Relaxed structures from a DFT study of As on Hf's site in HfO2 (P42/nmc)

They can include metastable forms and reference structures, such as a clean host or a free molecule. Learned potentials proposed many of the starting structures, and made any amorphous part.

A periodic cell (AsHf19O40, charge +1), relaxed in r2SCAN:
60
Lattice="3.5764 7.1528 -5.2019 3.5764 7.1528 5.2019 7.1528 -3.5764 -5.2019" pbc="T T T"
O 9.902 2.827 -8.064
O 8.018 4.413 -7.555
Hf 6.279 4.446 -6.555
Hf 9.844 4.457 -6.421
O 6.245 6.196 -5.551
O 9.82 2.597 -5.456
O 6.279 2.763 -5.454
O 13.352 9.863 -5.453
O 9.785 6.323 -5.44
O 7.923 0.899 -4.958
O 4.255 4.386 -4.98
O 8.176 4.462 -4.959
O 11.768 7.979 -4.944
O 7.936 8.076 -4.837
Hf 4.467 6.156 -3.961
Hf 8.053 9.933 -3.961
Hf 8.074 -0.878 -3.935
Hf 4.49 2.656 -3.874
Hf 8.049 2.681 -3.902
Hf 8.024 6.238 -3.934
Hf 11.624 9.832 -3.905
Hf 11.526 6.261 -3.845
O 2.654 2.562 -2.97
O 6.243 5.938 -3.008
O 6.277 10.152 -3.007
O 9.77 9.689 -2.862
O 6.346 -1.111 -2.824
O 9.831 2.552 -2.848
O 6.266 2.81 -2.848
O 9.755 6.476 -2.826
O 7.967 0.915 -2.351
O 4.405 4.416 -2.364
O 8.134 4.45 -2.35
O 11.657 8.107 -2.354
O 8.117 11.676 -2.364
O 4.538 0.874 -2.258
O 7.747 8.022 -2.193
O 4.778 8.063 -2.195
Hf 2.666 4.49 -1.355
Hf 6.273 4.476 -1.385
Hf 6.25 11.615 -1.384
Hf 2.686 0.894 -1.306
As 6.262 8.045 -1.303
Hf 6.283 0.91 -1.247
Hf 9.815 4.452 -1.245
Hf 9.829 8.058 -1.221
O 6.237 6.559 -0.416
O 6.281 9.53 -0.415
O 2.701 2.743 -0.347
O 6.324 2.651 -0.251
O 9.891 6.193 -0.239
O 4.689 4.55 0.221
O 7.905 4.537 0.259
O 1.009 0.861 0.364
O 8.364 8.028 0.4
O 4.158 8.062 0.4
Hf 4.454 6.28 1.326
Hf 8.151 6.254 1.358
O 6.29 6.377 2.23
O 4.408 8.063 2.943

A periodic cell (AsHf19O40, charge -1), relaxed in r2SCAN:
60
Lattice="3.5764 7.1528 -5.2019 3.5764 7.1528 5.2019 7.1528 -3.5764 -5.2019" pbc="T T T"
O 9.847 2.73 -8.071
O 8.059 4.518 -7.523
Hf 6.284 4.482 -6.494
Hf 9.764 4.509 -6.489
O 6.348 2.699 -5.514
O 9.831 2.745 -5.493
O 6.193 6.259 -5.457
O 9.902 6.275 -5.49
O 13.435 9.78 -5.49
O 8.01 8.013 -5.02
O 8.117 0.924 -4.892
O 4.463 4.39 -4.939
O 8.06 4.528 -4.923
O 11.501 8.121 -4.878
Hf 8.072 -0.877 -3.903
Hf 4.448 2.642 -3.864
Hf 8.045 2.726 -3.904
Hf 4.459 6.174 -3.937
Hf 11.58 6.35 -3.884
Hf 8.067 9.756 -3.923
Hf 11.641 9.884 -3.888
Hf 8.004 6.317 -3.839
O 6.25 -0.841 -2.907
O 2.635 2.641 -2.909
O 6.241 2.693 -2.913
O 9.828 2.658 -2.908
O 6.218 6.078 -2.905
O 9.828 6.081 -2.9
O 6.299 10.036 -2.948
O 9.847 10.003 -2.911
O 8.233 8.049 -2.545
O 8.018 0.944 -2.296
O 4.466 0.951 -2.345
O 4.392 4.422 -2.308
O 8.035 4.389 -2.287
O 11.583 8.031 -2.319
O 8.094 11.763 -2.302
O 4.478 8.209 -2.212
Hf 6.214 4.499 -1.35
Hf 6.272 11.64 -1.401
Hf 2.681 0.86 -1.328
Hf 6.25 0.921 -1.305
Hf 9.838 4.455 -1.286
Hf 9.771 8.064 -1.294
Hf 2.64 4.475 -1.223
As 5.9 8.166 -1.054
O 2.583 2.629 -0.315
O 6.184 2.725 -0.297
O 9.894 6.276 -0.317
O 6.073 9.894 -0.294
O 6.201 6.077 -0.122
O 4.287 4.427 0.31
O 8.176 4.47 0.287
O 4.59 8.036 0.314
O 8.173 8.068 0.282
O 0.832 0.866 0.384
Hf 8.054 6.279 1.257
Hf 4.529 6.173 1.351
O 6.326 6.302 2.365
O 4.469 7.944 2.928

A periodic cell (AsHf19O40, charge -3), relaxed in r2SCAN:
60
Lattice="3.5764 7.1528 -5.2019 3.5764 7.1528 5.2019 7.1528 -3.5764 -5.2019" pbc="T T T"
O 9.81 2.44 -8.146
O 8.144 4.553 -7.51
Hf 9.903 4.51 -6.526
Hf 6.364 4.467 -6.402
O 6.529 2.616 -5.606
O 9.503 2.742 -5.631
O 9.639 6.305 -5.584
O 13.487 9.697 -5.505
O 6.314 6.336 -5.436
O 8.042 8.165 -5.046
O 4.734 4.404 -4.873
O 8.157 0.825 -4.815
O 7.905 4.537 -4.798
O 11.298 8.036 -4.832
Hf 8.088 -1.044 -3.961
Hf 8.018 6.418 -3.964
Hf 8.053 2.683 -3.926
Hf 4.487 6.237 -3.885
Hf 11.622 9.807 -3.902
Hf 8.043 9.879 -3.887
Hf 4.327 2.698 -3.797
Hf 11.594 6.248 -3.841
O 6.184 2.678 -2.956
O 9.923 2.69 -2.969
O 6.327 -0.669 -2.927
O 6.282 6.046 -2.909
O 9.776 6.035 -2.929
O 6.244 10.052 -2.916
O 9.871 10.075 -2.936
O 2.587 2.756 -2.727
O 4.285 8.001 -2.584
O 8.242 8.1 -2.589
O 4.425 0.963 -2.381
O 4.397 4.376 -2.286
O 11.519 7.977 -2.318
O 8.13 11.716 -2.289
O 8.048 1.166 -2.202
O 8.056 4.195 -2.188
Hf 6.225 4.48 -1.454
Hf 6.3 11.613 -1.456
Hf 2.694 0.9 -1.309
Hf 6.244 0.982 -1.318
Hf 9.855 4.384 -1.315
Hf 9.765 8.007 -1.324
Hf 2.576 4.479 -1.214
O 9.97 6.22 -0.363
O 6.21 2.816 -0.29
As 6.284 8.042 -0.289
O 2.624 2.622 -0.239
O 6.361 5.961 -0.056
O 6.202 10.111 -0.07
O 0.895 0.797 0.154
O 8.299 8.067 0.237
O 4.216 4.56 0.318
O 4.115 8.022 0.257
O 8.399 4.436 0.394
Hf 8.102 6.21 1.368
Hf 4.639 6.278 1.393
O 6.367 6.2 2.482
O 4.529 7.996 2.825

A periodic cell (AsHf19O40, charge -2, atomic moments summing to 0.7 μB), relaxed in r2SCAN:
60
Lattice="3.5764 7.1528 -5.2019 3.5764 7.1528 5.2019 7.1528 -3.5764 -5.2019" pbc="T T T"
O 9.98 2.76 -8.017
O 8.167 4.584 -7.49
Hf 6.371 4.465 -6.525
Hf 9.848 4.54 -6.354
O 6.464 2.679 -5.642
O 9.523 2.722 -5.549
O 6.162 6.212 -5.447
O 9.728 6.394 -5.436
O 13.486 9.686 -5.447
O 4.484 4.273 -5.006
O 8.004 0.876 -4.88
O 7.805 8.079 -4.942
O 11.394 8.172 -4.883
O 8.027 4.583 -4.842
O 4.437 7.96 -4.705
Hf 4.508 6.054 -4.01
Hf 8.071 -0.915 -3.879
Hf 8.054 2.716 -3.928
Hf 11.497 6.357 -3.95
Hf 8.155 9.855 -3.941
Hf 4.365 2.568 -3.846
Hf 8.025 6.393 -3.84
Hf 11.785 9.847 -3.807
O 9.951 10.224 -3.064
O 6.209 2.676 -3.009
O 6.341 10.141 -3.046
O 6.243 -0.704 -2.891
O 9.842 2.599 -2.923
O 6.224 6.11 -2.866
O 9.825 6.053 -2.811
O 8.456 8.161 -2.593
O 4.346 4.356 -2.386
O 11.6 8.075 -2.359
O 8.043 0.998 -2.288
O 4.442 1.051 -2.286
O 8.165 11.769 -2.34
O 8.009 4.285 -2.221
O 4.473 8.472 -2.103
Hf 6.337 11.621 -1.48
Hf 6.271 0.959 -1.373
Hf 6.162 4.485 -1.392
Hf 2.678 0.864 -1.275
Hf 9.809 4.373 -1.265
Hf 2.627 4.504 -1.199
Hf 9.867 7.965 -1.202
As 6.084 8.25 -1.24
O 2.435 2.666 -0.392
O 5.983 2.742 -0.394
O 9.914 6.173 -0.265
O 6 9.896 -0.332
O 6.285 5.901 -0.006
O 8.305 4.381 0.336
O 4.179 4.535 0.262
O 8.218 8.025 0.281
O 4.098 8.027 0.505
Hf 8.08 6.186 1.256
Hf 4.61 6.259 1.402
O 6.1 9.664 2.224
O 6.401 6.354 2.41
O 4.456 7.75 3.067

A periodic cell (AsHf19O40, atomic moments summing to 0.9 μB), relaxed in r2SCAN:
60
Lattice="3.5764 7.1528 -5.2019 3.5764 7.1528 5.2019 7.1528 -3.5764 -5.2019" pbc="T T T"
O 9.863 2.773 -8.085
O 8.033 4.444 -7.529
Hf 6.283 4.463 -6.526
Hf 9.858 4.468 -6.458
O 9.813 2.625 -5.484
O 6.286 2.735 -5.484
O 6.268 6.222 -5.524
O 9.8 6.311 -5.478
O 13.386 9.849 -5.479
O 7.957 0.892 -4.928
O 4.352 4.432 -4.944
O 8.142 4.468 -4.929
O 11.715 8.018 -4.923
O 7.968 8.066 -4.875
Hf 8.062 -0.892 -3.918
Hf 4.478 2.667 -3.891
Hf 8.048 2.68 -3.902
Hf 4.472 6.207 -3.923
Hf 8.036 6.25 -3.916
Hf 11.577 6.256 -3.883
Hf 11.625 9.832 -3.904
Hf 8.048 9.881 -3.924
O 6.253 6.01 -2.969
O 6.268 10.08 -2.968
O 6.298 -1.015 -2.863
O 2.662 2.598 -2.931
O 9.838 2.588 -2.878
O 6.26 2.774 -2.878
O 9.801 6.382 -2.863
O 9.81 9.743 -2.883
O 4.51 0.897 -2.283
O 7.995 0.92 -2.322
O 4.418 4.432 -2.329
O 8.106 4.445 -2.323
O 4.614 8.049 -2.267
O 7.908 8.04 -2.264
O 11.642 8.075 -2.327
O 8.105 11.66 -2.33
Hf 2.685 0.893 -1.304
Hf 6.267 0.915 -1.278
Hf 9.832 4.447 -1.277
Hf 2.663 4.473 -1.326
Hf 6.262 4.489 -1.349
As 6.262 8.045 -1.3
Hf 9.818 8.045 -1.257
Hf 6.26 11.603 -1.348
O 2.679 2.716 -0.321
O 6.29 2.665 -0.277
O 9.876 6.203 -0.276
O 6.255 6.395 -0.341
O 6.266 9.695 -0.34
O 0.977 0.869 0.325
O 4.592 4.504 0.258
O 7.959 4.495 0.28
O 8.293 8.037 0.363
O 4.228 8.053 0.362
Hf 4.467 6.27 1.309
Hf 8.099 6.257 1.319
O 6.282 6.341 2.27
O 4.436 8.042 2.918

A periodic cell (AsHf19O40, charge -3), relaxed in r2SCAN:
60
Lattice="3.5764 7.1528 -5.2019 3.5764 7.1528 5.2019 7.1528 -3.5764 -5.2019" pbc="T T T"
O 9.74 2.119 -8.344
O 8.185 4.397 -7.532
Hf 6.339 4.531 -6.455
Hf 9.822 4.645 -6.379
O 6.534 2.696 -5.655
O 9.489 2.754 -5.645
O 13.688 9.807 -5.565
O 6.322 6.334 -5.427
O 9.762 6.479 -5.429
O 7.974 8.204 -5.031
O 11.483 8.228 -5.031
O 8.034 0.902 -4.945
O 4.8 4.368 -4.862
O 8.082 4.618 -4.888
O 4.66 8.064 -4.526
Hf 8.027 2.761 -3.983
Hf 11.541 6.487 -3.962
Hf 8.065 9.92 -3.955
Hf 8.095 -0.77 -3.869
Hf 4.486 6.155 -3.876
Hf 8.025 6.473 -3.929
Hf 11.583 9.92 -3.881
Hf 4.305 2.659 -3.843
O 6.201 2.529 -3.032
O 9.848 2.671 -3.028
O 9.805 5.91 -2.953
O 9.812 10.175 -2.983
O 6.291 -0.912 -2.853
O 6.344 5.985 -2.913
O 6.348 10.12 -2.939
O 2.499 2.547 -2.845
O 8.329 8.083 -2.593
O 8.039 0.968 -2.368
O 11.412 7.952 -2.397
O 4.426 0.943 -2.337
O 4.402 4.242 -2.274
O 7.969 4.129 -2.205
O 8.105 11.823 -2.246
O 4.2 7.114 -2.027
Hf 6.248 1.087 -1.394
Hf 9.769 4.417 -1.377
Hf 6.257 11.675 -1.395
Hf 2.565 4.561 -1.313
Hf 6.169 4.622 -1.342
As 5.405 8.421 -1.328
Hf 2.684 0.961 -1.237
Hf 9.747 8.034 -1.201
O 2.574 2.744 -0.304
O 6.168 2.832 -0.328
O 9.957 6.201 -0.324
O 6.25 10.129 -0.073
O 6.326 6.056 0.013
O 8.33 4.445 0.303
O 4.253 4.596 0.285
O 8.254 8.063 0.322
O 4.398 8.089 0.407
Hf 8.084 6.265 1.257
Hf 4.65 6.255 1.454
O 6.433 6.218 2.455
O 4.501 7.748 3.085

A periodic cell (AsHf19O40, charge -2, atomic moments summing to 0.7 μB), relaxed in r2SCAN:
60
Lattice="3.5764 7.1528 -5.2019 3.5764 7.1528 5.2019 7.1528 -3.5764 -5.2019" pbc="T T T"
O 9.716 2.292 -8.267
O 8.074 4.436 -7.558
Hf 6.313 4.436 -6.404
Hf 9.804 4.554 -6.397
O 9.632 2.686 -5.638
O 6.515 6.271 -5.598
O 13.684 9.777 -5.595
O 6.566 2.643 -5.544
O 9.756 6.344 -5.465
O 4.759 4.405 -4.941
O 8.092 4.487 -4.879
O 11.367 8.136 -4.866
O 8.063 0.782 -4.846
O 8.075 8.137 -4.704
Hf 8.038 2.647 -3.928
Hf 4.357 6.239 -3.942
Hf 8.025 6.281 -3.883
Hf 11.591 6.334 -3.941
Hf 8.066 -1.029 -3.845
Hf 4.327 2.682 -3.796
Hf 11.46 9.824 -3.807
O 9.882 2.689 -3.004
O 6.175 5.951 -3.049
O 6.25 2.765 -2.921
O 9.85 6.069 -2.888
O 6.292 9.992 -2.874
O 6.273 -0.689 -2.809
O 2.537 2.581 -2.788
O 9.689 9.754 -2.814
O 4.059 7.932 -2.596
O 8.172 11.739 -2.386
O 4.354 4.327 -2.343
O 8.049 4.369 -2.29
O 11.506 7.933 -2.287
O 8.087 1.076 -2.223
O 4.489 1.185 -2.139
O 8.04 7.62 -2.099
Hf 6.179 4.473 -1.481
Hf 9.819 4.407 -1.375
Hf 6.358 11.607 -1.394
Hf 2.691 0.925 -1.274
Hf 6.287 0.991 -1.264
Hf 2.572 4.479 -1.326
As 6.432 7.848 -1.247
Hf 9.827 7.977 -1.15
O 6.526 6.209 -0.341
O 2.784 2.734 -0.248
O 6.186 2.831 -0.247
O 9.944 6.122 -0.233
O 6.23 10.198 -0.001
O 4.464 4.672 0.193
O 1.147 0.861 0.262
O 8.27 4.345 0.317
O 4.291 8.07 0.288
O 8.417 8.064 0.505
Hf 4.437 2.892 1.188
Hf 8.177 6.157 1.258
Hf 4.572 6.372 1.361
O 6.418 6.424 2.22
O 4.5 7.886 2.922

A periodic cell (AsHf19O40, charge +1), relaxed in HSE06:
60
Lattice="3.5764 7.1528 -5.2019 3.5764 7.1528 5.2019 7.1528 -3.5764 -5.2019" pbc="T T T"
O 9.909 2.832 -8.045
O 9.927 6.043 -8.01
O 8.011 4.409 -7.575
Hf 6.275 4.442 -6.559
Hf 9.847 4.459 -6.424
O 6.245 6.19 -5.537
O 9.819 2.594 -5.435
O 6.281 2.766 -5.434
O 9.78 6.328 -5.422
O 13.349 9.869 -5.433
O 7.931 0.899 -4.978
O 8.168 4.463 -4.979
O 11.773 7.972 -4.964
O 7.933 8.078 -4.849
Hf 4.468 6.151 -3.964
Hf 8.053 9.94 -3.963
Hf 8.08 -0.878 -3.936
Hf 4.492 2.652 -3.872
Hf 8.048 2.681 -3.9
Hf 8.019 6.238 -3.933
Hf 11.625 9.832 -3.903
Hf 11.521 6.262 -3.84
O 2.652 2.561 -2.96
O 6.241 5.935 -2.999
O 6.28 10.155 -2.997
O 9.831 2.561 -2.828
O 6.266 2.801 -2.828
O 9.75 6.475 -2.81
O 9.764 9.684 -2.843
O 7.964 0.914 -2.371
O 4.4 4.412 -2.381
O 8.138 4.449 -2.371
O 11.663 8.11 -2.373
O 8.122 11.68 -2.383
O 4.542 0.874 -2.272
O 7.722 8.021 -2.191
O 4.801 8.065 -2.192
Hf 2.667 4.492 -1.359
Hf 6.271 4.481 -1.387
Hf 6.253 11.61 -1.385
Hf 2.684 0.894 -1.306
As 6.261 8.044 -1.304
Hf 6.287 0.909 -1.247
Hf 9.812 4.453 -1.245
Hf 9.826 8.055 -1.221
O 6.236 6.584 -0.416
O 6.281 9.504 -0.415
O 2.702 2.748 -0.333
O 6.326 2.645 -0.231
O 9.896 6.186 -0.221
O 7.9 4.543 0.239
O 4.688 4.556 0.204
O 7.833 11.534 0.205
O 1.012 0.858 0.353
O 8.368 8.025 0.391
O 4.152 8.065 0.391
Hf 4.454 6.286 1.331
Hf 8.157 6.253 1.362
O 6.294 6.379 2.241
O 4.403 8.063 2.929

A periodic cell (AsHf19O40, net moment 1 μB), relaxed in HSE06:
60
Lattice="3.5764 7.1528 -5.2019 3.5764 7.1528 5.2019 7.1528 -3.5764 -5.2019" pbc="T T T"
O 9.867 2.777 -8.067
O 8.028 4.442 -7.548
Hf 6.281 4.46 -6.531
Hf 9.863 4.468 -6.46
O 9.811 2.621 -5.465
O 6.288 2.739 -5.465
O 6.265 6.219 -5.51
O 9.8 6.314 -5.458
O 13.385 9.853 -5.46
O 4.352 4.428 -4.963
O 7.961 0.891 -4.948
O 8.137 4.47 -4.949
O 11.718 8.014 -4.941
O 7.97 8.067 -4.889
Hf 8.064 -0.891 -3.917
Hf 4.478 2.666 -3.89
Hf 8.048 2.68 -3.9
Hf 4.473 6.203 -3.924
Hf 8.033 6.25 -3.915
Hf 11.573 6.256 -3.88
Hf 11.626 9.832 -3.904
Hf 8.047 9.887 -3.924
O 6.253 6.01 -2.959
O 6.268 10.081 -2.958
O 2.662 2.601 -2.918
O 9.84 2.593 -2.86
O 6.258 2.77 -2.859
O 9.806 9.739 -2.865
O 6.302 -1.016 -2.844
O 9.796 6.383 -2.845
O 4.513 0.894 -2.297
O 7.991 0.921 -2.341
O 4.414 4.432 -2.348
O 8.11 4.443 -2.341
O 4.639 8.048 -2.268
O 7.882 8.042 -2.264
O 11.645 8.076 -2.346
O 8.108 11.66 -2.349
Hf 6.262 4.493 -1.351
Hf 2.684 0.894 -1.305
Hf 6.27 0.914 -1.276
Hf 9.83 4.447 -1.275
Hf 2.663 4.475 -1.331
As 6.262 8.045 -1.301
Hf 9.813 8.044 -1.257
Hf 6.261 11.598 -1.349
O 2.683 2.719 -0.307
O 6.29 2.661 -0.258
O 9.876 6.199 -0.256
O 6.256 6.419 -0.339
O 6.265 9.67 -0.339
O 4.593 4.509 0.239
O 0.975 0.869 0.313
O 7.955 4.499 0.261
O 8.294 8.038 0.352
O 4.226 8.053 0.352
Hf 4.468 6.273 1.312
Hf 8.104 6.258 1.32
O 6.284 6.339 2.283
O 4.432 8.045 2.904

A periodic cell (AsHf19O40, charge -1), relaxed in HSE06:
60
Lattice="3.5764 7.1528 -5.2019 3.5764 7.1528 5.2019 7.1528 -3.5764 -5.2019" pbc="T T T"
O 9.869 2.748 -8.052
O 8.05 4.495 -7.547
Hf 6.285 4.473 -6.498
Hf 9.758 4.515 -6.5
O 6.347 2.697 -5.496
O 9.826 2.754 -5.479
O 9.909 6.271 -5.462
O 13.442 9.772 -5.477
O 6.165 6.246 -5.442
O 4.434 4.363 -4.968
O 7.999 7.999 -5.022
O 8.117 0.926 -4.91
O 8.055 4.537 -4.943
O 11.509 8.125 -4.897
Hf 4.459 6.141 -3.963
Hf 8.06 -0.872 -3.894
Hf 8.058 2.727 -3.917
Hf 11.573 6.353 -3.889
Hf 8.074 9.749 -3.933
Hf 11.656 9.878 -3.877
Hf 4.479 2.632 -3.848
Hf 7.996 6.312 -3.813
O 6.309 10.035 -2.965
O 6.224 -0.844 -2.886
O 2.644 2.644 -2.929
O 6.26 2.689 -2.895
O 9.826 2.651 -2.887
O 6.202 6.094 -2.889
O 9.83 6.107 -2.872
O 9.847 9.975 -2.896
O 8.211 8.052 -2.538
O 8.016 0.923 -2.325
O 4.468 0.962 -2.34
O 4.403 4.42 -2.332
O 8.038 4.416 -2.303
O 11.592 8.037 -2.338
O 8.105 11.757 -2.322
O 4.474 8.313 -2.187
Hf 6.281 11.649 -1.423
Hf 2.681 0.855 -1.326
Hf 6.259 0.905 -1.304
Hf 6.22 4.499 -1.342
Hf 9.842 4.459 -1.272
Hf 9.772 8.066 -1.3
Hf 2.65 4.478 -1.222
As 5.894 8.222 -1.07
O 2.575 2.628 -0.325
O 6.176 2.721 -0.285
O 9.893 6.284 -0.303
O 6.03 9.89 -0.346
O 6.231 6.026 -0.061
O 4.273 4.431 0.287
O 8.199 4.453 0.273
O 4.606 8.026 0.323
O 8.166 8.069 0.279
O 0.817 0.862 0.394
Hf 8.034 6.269 1.244
Hf 4.548 6.181 1.349
O 6.333 6.307 2.402
O 4.466 7.943 2.921

A periodic cell (AsHf19O40, charge -2, net moment 1 μB), relaxed in HSE06:
60
Lattice="3.5764 7.1528 -5.2019 3.5764 7.1528 5.2019 7.1528 -3.5764 -5.2019" pbc="T T T"
O 9.977 2.767 -8.005
O 8.166 4.576 -7.505
Hf 6.37 4.459 -6.526
Hf 9.849 4.539 -6.355
O 6.454 2.676 -5.621
O 9.536 2.721 -5.534
O 6.162 6.208 -5.434
O 9.73 6.395 -5.423
O 13.484 9.687 -5.434
O 4.475 4.273 -5.023
O 7.808 8.077 -4.952
O 8.001 0.876 -4.897
O 8.031 4.582 -4.865
O 11.412 8.17 -4.903
O 4.437 7.958 -4.72
Hf 4.504 6.05 -4.013
Hf 8.069 -0.916 -3.883
Hf 8.053 2.718 -3.927
Hf 11.495 6.362 -3.945
Hf 8.16 9.853 -3.94
Hf 4.367 2.57 -3.843
Hf 8.025 6.393 -3.842
Hf 11.785 9.846 -3.81
O 6.208 2.679 -2.99
O 6.342 10.137 -3.041
O 9.953 10.211 -3.049
O 6.243 -0.711 -2.874
O 9.841 2.602 -2.904
O 6.221 6.12 -2.857
O 9.823 6.059 -2.794
O 8.45 8.157 -2.605
O 4.349 4.359 -2.401
O 11.594 8.08 -2.371
O 8.162 11.761 -2.352
O 4.441 1.049 -2.294
O 8.044 0.992 -2.307
O 8.004 4.301 -2.241
O 4.495 8.469 -2.102
Hf 6.336 11.615 -1.479
Hf 6.275 0.957 -1.378
Hf 6.159 4.496 -1.388
Hf 2.675 0.866 -1.274
Hf 9.805 4.375 -1.269
Hf 2.627 4.505 -1.203
Hf 9.857 7.963 -1.197
As 6.084 8.248 -1.245
O 2.436 2.67 -0.381
O 5.997 2.742 -0.384
O 5.996 9.867 -0.332
O 9.907 6.176 -0.248
O 6.286 5.908 0.011
O 4.191 4.537 0.246
O 8.287 4.379 0.317
O 8.213 8.023 0.276
O 4.104 8.033 0.5
Hf 8.076 6.183 1.26
Hf 4.615 6.26 1.407
O 6.103 9.678 2.235
O 6.402 6.351 2.43
O 4.455 7.764 3.051

A periodic cell (AsHf19O40, charge -3), relaxed in HSE06:
60
Lattice="3.5764 7.1528 -5.2019 3.5764 7.1528 5.2019 7.1528 -3.5764 -5.2019" pbc="T T T"
O 9.808 2.45 -8.127
O 8.141 4.554 -7.526
Hf 9.903 4.509 -6.53
Hf 6.36 4.463 -6.399
O 6.513 2.608 -5.587
O 9.51 2.747 -5.616
O 9.65 6.299 -5.564
O 13.483 9.696 -5.488
O 6.31 6.339 -5.42
O 8.044 8.164 -5.063
O 4.723 4.401 -4.891
O 8.148 0.823 -4.833
O 7.911 4.538 -4.817
O 11.314 8.034 -4.848
Hf 8.086 -1.042 -3.961
Hf 8.02 6.418 -3.966
Hf 8.054 2.682 -3.927
Hf 4.483 6.239 -3.888
Hf 11.623 9.806 -3.903
Hf 8.049 9.882 -3.888
Hf 4.322 2.698 -3.792
Hf 11.599 6.243 -3.839
O 9.927 2.69 -2.953
O 6.328 -0.671 -2.909
O 6.182 2.679 -2.939
O 6.28 6.048 -2.905
O 9.777 6.038 -2.91
O 6.247 10.048 -2.912
O 9.875 10.066 -2.917
O 2.588 2.754 -2.71
O 4.286 7.999 -2.595
O 8.241 8.103 -2.6
O 4.428 0.958 -2.393
O 4.398 4.379 -2.305
O 11.52 7.976 -2.335
O 8.129 11.713 -2.309
O 8.054 1.156 -2.219
O 8.05 4.204 -2.205
Hf 6.222 4.48 -1.455
Hf 6.304 11.612 -1.457
Hf 2.696 0.9 -1.311
Hf 6.251 0.977 -1.316
Hf 9.848 4.388 -1.312
Hf 9.766 8.008 -1.329
Hf 2.579 4.483 -1.21
O 6.214 2.815 -0.273
O 9.953 6.228 -0.341
As 6.29 8.041 -0.287
O 2.629 2.621 -0.223
O 6.366 5.968 -0.055
O 6.204 10.099 -0.069
O 0.892 0.802 0.138
O 8.27 8.069 0.219
O 4.228 4.567 0.3
O 4.125 8.02 0.25
O 8.388 4.435 0.38
Hf 8.098 6.21 1.37
Hf 4.65 6.285 1.399
O 6.367 6.203 2.502
O 4.526 8.001 2.819

A periodic cell (AsHf19O40, charge -3), relaxed in HSE06:
60
Lattice="3.5764 7.1528 -5.2019 3.5764 7.1528 5.2019 7.1528 -3.5764 -5.2019" pbc="T T T"
O 9.736 2.129 -8.338
O 8.193 4.399 -7.549
Hf 6.337 4.525 -6.456
Hf 9.824 4.658 -6.379
O 6.53 2.689 -5.644
O 9.506 2.763 -5.635
O 13.682 9.803 -5.556
O 6.314 6.33 -5.412
O 9.77 6.478 -5.411
O 11.492 8.228 -5.05
O 8.035 0.896 -4.961
O 7.98 8.2 -5.049
O 4.784 4.361 -4.884
O 8.083 4.625 -4.908
O 4.657 8.062 -4.532
Hf 8.032 2.763 -3.986
Hf 11.545 6.492 -3.965
Hf 8.069 9.916 -3.957
Hf 8.096 -0.771 -3.87
Hf 4.485 6.151 -3.879
Hf 8.026 6.478 -3.931
Hf 11.582 9.918 -3.885
Hf 4.298 2.658 -3.838
O 6.201 2.533 -3.025
O 9.848 2.672 -3.01
O 9.815 10.17 -2.973
O 9.804 5.918 -2.941
O 6.344 5.994 -2.906
O 6.353 10.11 -2.934
O 6.29 -0.904 -2.84
O 2.499 2.557 -2.823
O 8.323 8.091 -2.6
O 8.044 0.97 -2.387
O 11.41 7.96 -2.408
O 4.421 0.939 -2.35
O 4.412 4.249 -2.286
O 8.102 11.812 -2.259
O 7.963 4.139 -2.221
O 4.213 7.12 -2.015
Hf 6.254 1.078 -1.403
Hf 9.763 4.412 -1.381
Hf 6.255 11.661 -1.393
Hf 2.573 4.566 -1.311
Hf 6.171 4.625 -1.335
As 5.399 8.407 -1.31
Hf 2.681 0.958 -1.231
Hf 9.744 8.029 -1.203
O 2.582 2.744 -0.288
O 6.169 2.824 -0.321
O 9.951 6.203 -0.307
O 6.238 10.116 -0.06
O 6.322 6.063 0.026
O 8.309 4.446 0.283
O 4.256 4.598 0.269
O 8.248 8.063 0.314
O 4.407 8.084 0.394
Hf 8.082 6.264 1.258
Hf 4.652 6.251 1.465
O 6.434 6.22 2.475
O 4.5 7.755 3.075

A periodic cell (AsHf19O40, charge +1), relaxed in DD-RSH-CAM:
60
Lattice="3.5764 7.1528 -5.2019 3.5764 7.1528 5.2019 7.1528 -3.5764 -5.2019" pbc="T T T"
O 9.909 2.829 -8.049
O 9.928 6.041 -8.011
O 8.016 4.408 -7.572
Hf 6.28 4.44 -6.557
Hf 9.847 4.459 -6.417
O 6.244 6.191 -5.541
O 9.817 2.597 -5.44
O 6.282 2.764 -5.439
O 9.778 6.329 -5.427
O 13.35 9.866 -5.436
O 7.928 0.898 -4.975
O 8.17 4.462 -4.975
O 11.771 7.973 -4.96
O 7.932 8.079 -4.843
Hf 4.467 6.149 -3.966
Hf 8.055 9.942 -3.966
Hf 8.08 -0.874 -3.936
Hf 4.495 2.65 -3.871
Hf 8.05 2.681 -3.902
Hf 8.02 6.235 -3.936
Hf 11.624 9.833 -3.904
Hf 11.517 6.261 -3.84
O 2.652 2.56 -2.964
O 6.24 5.924 -3.006
O 6.282 10.166 -3.005
O 9.832 2.559 -2.831
O 6.266 2.804 -2.832
O 9.748 6.477 -2.809
O 9.764 9.687 -2.846
O 7.966 0.916 -2.366
O 4.4 4.41 -2.379
O 8.134 4.448 -2.367
O 11.66 8.109 -2.37
O 8.123 11.682 -2.379
O 4.54 0.874 -2.266
O 7.716 8.018 -2.185
O 4.807 8.069 -2.187
Hf 2.665 4.496 -1.355
Hf 6.271 4.479 -1.389
Hf 6.251 11.612 -1.39
Hf 2.685 0.892 -1.305
As 6.261 8.045 -1.303
Hf 6.289 0.911 -1.247
Hf 9.809 4.449 -1.247
Hf 9.827 8.055 -1.216
O 6.233 6.589 -0.422
O 6.285 9.5 -0.421
O 2.701 2.746 -0.339
O 6.326 2.648 -0.235
O 9.898 6.185 -0.225
O 7.904 4.543 0.242
O 4.69 4.557 0.205
O 7.831 11.532 0.205
O 1.013 0.859 0.358
O 8.379 8.024 0.399
O 4.142 8.066 0.399
Hf 4.45 6.287 1.329
Hf 8.158 6.252 1.364
O 6.293 6.38 2.236
O 4.406 8.063 2.935
